Cd5ZnS2Se4 (P31m)

The starting structure is that of CdSe (P6_3mc), with 1/3 of the Se replaced by S and 1/6 of the Cd replaced by Zn in one ordered arrangement.

r2SCAN: meta-GGA DFT (VASP), gave the structure
HSE06: hybrid DFT (VASP), at the r2SCAN geometry
PBEsol: plane-wave DFT (VASP), relaxed for itself

Computing times, on virtual CPUs of a shared Intel Xeon server
Method | k-points | One run
r2SCAN (VASP) | 4×4×4 | 6.1 min on 2 CPUs
PBEsol (VASP) | 4×4×4 | 2.6 min on 1 CPU
r2SCAN-L (VASP) | 4×4×4 | 5 min on 2 CPUs
HSE06 (VASP) | 2×2×2 | 4 min on 4 CPUs
One run is the wall time to compute the 12-atom cell from scratch, at fixed geometry with those k-points, plus any analysis of its bands, orbitals and charges, which differs between methods.

The formation energy's elemental references include the S8 molecule.

{"space_group": "P31m (No. 157)", "abc_angstrom": [7.314, 7.314, 6.901], "angles": [90, 90, 120], "sites": [["S", "2b", 0.3333, 0.6667, 0.8807], ["Zn", "1a", 0, 0, 0.4954], ["Se", "1a", 0, 0, 0.8518], ["Se", "3c", 0, 0.3172, 0.38], ["Cd", "3c", 0, 0.3369, 0.9949], ["Cd", "2b", 0.3333, 0.6667, 0.5109]]}

Zn has 4 Se at 2.45 to 2.46 Å.

Property | Method and value
Band gap (eV) | r2SCAN gives 1.35, HSE06 gives 1.88, PBEsol gives 0.79
Formation energy (eV/atom) | r2SCAN gives −0.781, PBEsol gives −0.595
Volume per atom (Å³) | r2SCAN gives 26.64, PBEsol gives 26.03
Bulk modulus (GPa) | PBEsol gives 57
Harmonic-mean electron mass (m_e) | r2SCAN gives 0.119, PBEsol gives 0.079
Harmonic-mean hole mass (m_e) | r2SCAN gives 0.32, PBEsol gives 0.22

In r2SCAN the gap is direct; the valence edge is mainly Se p.

At 0 K, PBEsol finds no imaginary vibration at the zone centre.